Relaxed structures: Ag4TeSe5

In Ag4TeSe5, one Se atom in 15 (next to 5 Ag and 1 Te) was replaced by S, Cl or Bi. All runs used one cell of 30 atoms, in which the atoms and the lattice relaxed.

S substituting for Se (next to 5 Ag and 1 Te) in Ag4TeSe5 (I4/m), 1 in 15, relaxed in r2SCAN:
30
Lattice="-0.0004 8.8289 0 8.8589 -0.0004 0 4.4292 4.4143 -8.3388" pbc="T T T"
Ag 7.056 3.486 -5.581
Se 4.41 4.42 -5.558
Ag 10.656 5.331 -5.595
Se 8.072 6.155 -5.618
Ag 5.362 7.036 -5.578
Te 8.862 8.832 -5.56
Se 6.161 9.647 -5.629
Se 11.492 8.012 -5.509
Ag 3.502 10.609 -5.543
Se 9.692 11.498 -5.509
Ag 9.791 2.622 -2.761
Se 7.063 3.597 -2.83
Te 4.433 4.418 -2.779
Ag 7.931 6.194 -2.795
Se 5.262 7.084 -2.83
Ag 2.627 7.901 -2.758
Se 8.839 8.834 -2.781
Se 3.643 1.74 -2.721
Se 1.732 5.233 -2.71
Ag 6.226 9.746 -2.744
Te 8.769 0.021 0
S 6.382 0.774 0
Ag 3.533 1.781 0
Se 0.747 2.692 0
Ag 7.03 3.459 0
Se 4.463 4.353 0
Ag 1.777 5.365 0
Se 7.961 6.195 0
Ag 5.35 7.092 0
Se 2.773 8.028 0

S substituting for Se (next to 5 Ag and 1 Te) in Ag4TeSe5 (I4/m), 1 in 15, relaxed in PBEsol:
30
Lattice="0.0005 8.6703 0 8.6843 0.0005 0 4.3424 4.3354 -8.2712" pbc="T T T"
Ag 10.448 5.25 -5.565
Se 7.872 6.005 -5.559
Se 6.005 9.509 -5.564
Ag 6.912 3.42 -5.527
Se 4.323 4.338 -5.514
Ag 5.267 6.909 -5.524
Se 11.331 7.832 -5.474
Te 8.685 8.678 -5.515
Ag 3.422 10.422 -5.504
Se 9.529 11.341 -5.485
Se 6.988 3.497 -2.797
Te 4.343 4.343 -2.756
Ag 7.763 6.087 -2.767
Se 5.186 7.005 -2.786
Se 8.665 8.673 -2.758
Se 3.53 1.669 -2.712
Ag 9.609 2.574 -2.747
Se 1.663 5.174 -2.707
Ag 2.57 7.755 -2.745
Ag 6.106 9.585 -2.706
Te 8.619 0.01 0
S 6.165 0.807 0
Ag 3.484 1.747 0
Se 0.789 2.666 0
Ag 6.895 3.374 0
Se 4.365 4.307 0
Ag 1.748 5.263 0
Se 7.795 6.009 0
Ag 5.261 6.973 0
Se 2.699 7.857 0

Cl substituting for Se (next to 5 Ag and 1 Te) in Ag4TeSe5 (I4/m), 1 in 15, relaxed in r2SCAN:
30
Lattice="0.0152 8.8863 0 8.8895 0.0151 0 4.4523 4.4507 -8.3629" pbc="T T T"
Se 6.215 9.705 -5.708
Se 4.441 4.49 -5.552
Ag 5.39 7.1 -5.562
Se 11.545 8.052 -5.619
Te 8.906 8.891 -5.574
Ag 3.537 10.681 -5.589
Se 9.731 11.612 -5.625
Ag 7.105 3.51 -5.525
Ag 10.694 5.379 -5.512
Se 8.113 6.243 -5.534
Ag 6.257 9.815 -2.851
Se 3.661 1.792 -2.829
Ag 9.827 2.665 -2.801
Te 4.454 4.44 -2.788
Ag 7.974 6.245 -2.774
Ag 2.668 7.945 -2.838
Se 8.893 8.94 -2.811
Se 7.093 3.602 -2.743
Se 1.763 5.255 -2.655
Se 5.278 7.162 -2.738
Cl 6.107 0.832 0
Ag 3.505 1.838 0
Se 0.759 2.679 0
Ag 7.093 3.555 0
Se 4.47 4.387 0
Ag 1.846 5.326 0
Se 8.121 6.265 0
Ag 5.437 7.04 0
Se 2.63 8.157 0
Te 0.145 8.863 0

Cl substituting for Se (next to 5 Ag and 1 Te) in Ag4TeSe5 (I4/m), 1 in 15, relaxed in PBEsol:
30
Lattice="0.0143 8.7087 0 8.7044 0.0142 0 4.3593 4.3614 -8.3051" pbc="T T T"
Se 6.037 9.552 -5.668
Se 11.364 7.855 -5.567
Se 9.561 11.424 -5.587
Ag 6.943 3.435 -5.494
Se 4.341 4.394 -5.523
Ag 10.476 5.283 -5.465
Se 7.906 6.055 -5.511
Ag 5.291 6.954 -5.527
Te 8.721 8.717 -5.539
Ag 3.448 10.47 -5.545
Se 3.547 1.693 -2.794
Ag 9.636 2.607 -2.778
Te 4.362 4.356 -2.766
Ag 7.794 6.122 -2.76
Ag 2.598 7.782 -2.811
Se 8.701 8.755 -2.782
Ag 6.131 9.63 -2.84
Se 7.005 3.494 -2.739
Se 5.202 7.063 -2.718
Se 1.677 5.191 -2.637
Cl 5.997 0.857 0
Ag 3.431 1.774 0
Se 0.792 2.683 0
Ag 6.958 3.482 0
Se 4.386 4.278 0
Ag 1.8 5.249 0
Se 7.881 6.117 0
Ag 5.286 6.915 0
Se 2.644 7.928 0
Te 0.115 8.689 0

Bi substituting for Se (next to 5 Ag and 1 Te) in Ag4TeSe5 (I4/m), 1 in 15, relaxed in r2SCAN:
30
Lattice="-0.0326 8.9129 0 8.9447 -0.0326 0 4.456 4.4401 -8.445" pbc="T T T"
Se 8.238 6.097 -5.789
Se 6.142 9.735 -5.787
Ag 7.21 3.461 -5.699
Ag 5.399 7.087 -5.713
Se 4.346 4.492 -5.646
Te 8.988 8.888 -5.612
Ag 3.554 10.7 -5.597
Ag 10.769 5.357 -5.469
Se 11.536 8.088 -5.474
Se 9.86 11.483 -5.409
Se 7.08 3.648 -2.971
Se 5.404 7.043 -3.036
Ag 6.28 9.83 -2.976
Te 4.532 4.448 -2.833
Ag 8.042 6.227 -2.848
Se 8.802 8.932 -2.799
Se 3.782 1.657 -2.656
Ag 9.888 2.614 -2.732
Se 1.686 5.295 -2.658
Ag 2.721 7.934 -2.746
Te 8.874 -0.023 0
Bi 6.013 0.819 0
Ag 3.244 1.866 0
Se 0.66 2.75 0
Ag 7.12 3.607 0
Se 4.577 4.391 0
Ag 1.768 5.429 0
Se 7.887 6.32 0
Ag 5.354 6.974 0
Se 2.974 7.983 0

Bi substituting for Se (next to 5 Ag and 1 Te) in Ag4TeSe5 (I4/m), 1 in 15, relaxed in PBEsol:
30
Lattice="-0.0093 8.7459 0 8.7723 -0.0092 0 4.3815 4.3684 -8.3197" pbc="T T T"
Se 6.058 9.557 -5.669
Ag 7.04 3.426 -5.573
Ag 5.31 6.958 -5.563
Ag 3.474 10.51 -5.551
Se 4.402 4.391 -5.549
Se 7.981 6.056 -5.534
Se 11.419 7.879 -5.497
Te 8.787 8.714 -5.539
Se 9.667 11.429 -5.49
Ag 10.581 5.283 -5.395
Ag 6.19 9.661 -2.925
Se 3.599 1.687 -2.786
Ag 9.701 2.58 -2.757
Se 7.038 3.51 -2.822
Te 4.406 4.346 -2.78
Ag 7.865 6.132 -2.769
Se 5.285 7.061 -2.829
Se 8.783 8.76 -2.77
Se 1.677 5.189 -2.651
Ag 2.649 7.804 -2.746
Te 8.768 0.027 0
Bi 5.892 0.839 0
Ag 3.178 1.827 0
Se 0.68 2.716 0
Ag 6.963 3.568 0
Se 4.402 4.258 0
Ag 1.782 5.34 0
Se 7.863 6.141 0
Ag 5.296 6.807 0
Se 2.914 7.9 0
